Relaxed structures: AuAlS2

Biaxial strain was applied to AuAlS2 in the (0001) plane. Positive strain is tensile. Indices refer to the conventional cell of the ordered crystal (R-3m). The atoms and the rest of the lattice relaxed, so that the only stress is the imposed one.

AuAlS2 (R-3m), -1% biaxial strain in the (0001) plane, relaxed in r2SCAN (VASP):
{"group": "R-3m", "cell": {"a": 3.501, "c": 21.474}, "sites": [["Al", "3b", 0, 0, 0.5], ["Au", "3a", 0, 0, 0], ["S", "6c", 0, 0, 0.1071]]}

AuAlS2 (R-3m), -1% biaxial strain in the (0001) plane, relaxed in PBEsol (Quantum ESPRESSO):
{"group": "R-3m", "cell": {"a": 3.482, "c": 21.423}, "sites": [["Al", "3b", 0, 0, 0.5], ["Au", "3a", 0, 0, 0], ["S", "6c", 0, 0, 0.1068]]}

AuAlS2 (R-3m), +1% biaxial strain in the (0001) plane, relaxed in r2SCAN (VASP):
{"group": "R-3m", "cell": {"a": 3.572, "c": 21.349}, "sites": [["Al", "3b", 0, 0, 0.5], ["Au", "3a", 0, 0, 0], ["S", "6c", 0, 0, 0.1076]]}

AuAlS2 (R-3m), +1% biaxial strain in the (0001) plane, relaxed in PBEsol (Quantum ESPRESSO):
{"group": "R-3m", "cell": {"a": 3.552, "c": 21.288}, "sites": [["Al", "3b", 0, 0, 0.5], ["Au", "3a", 0, 0, 0], ["S", "6c", 0, 0, 0.1074]]}

AuAlS2 (R-3m), +2% biaxial strain in the (0001) plane, relaxed in r2SCAN (VASP):
{"group": "R-3m", "cell": {"a": 3.608, "c": 21.286}, "sites": [["Al", "3b", 0, 0, 0.5], ["Au", "3a", 0, 0, 0], ["S", "6c", 0, 0, 0.1079]]}

AuAlS2 (R-3m), +2% biaxial strain in the (0001) plane, relaxed in PBEsol (Quantum ESPRESSO):
{"group": "R-3m", "cell": {"a": 3.587, "c": 21.222}, "sites": [["Al", "3b", 0, 0, 0.5], ["Au", "3a", 0, 0, 0], ["S", "6c", 0, 0, 0.1077]]}

AuAlS2 (R-3m), +2% biaxial strain in the (0001) plane, other dimensions held, relaxed in r2SCAN (VASP):
{"group": "R-3m", "cell": {"a": 3.608, "c": 21.413}, "sites": [["Al", "3b", 0, 0, 0.5], ["Au", "3a", 0, 0, 0], ["S", "6c", 0, 0, 0.1077]]}

AuAlS2 (R-3m), +2% biaxial strain in the (0001) plane, other dimensions held, relaxed in PBEsol (Quantum ESPRESSO):
{"group": "R-3m", "cell": {"a": 3.587, "c": 21.356}, "sites": [["Al", "3b", 0, 0, 0.5], ["Au", "3a", 0, 0, 0], ["S", "6c", 0, 0, 0.1075]]}
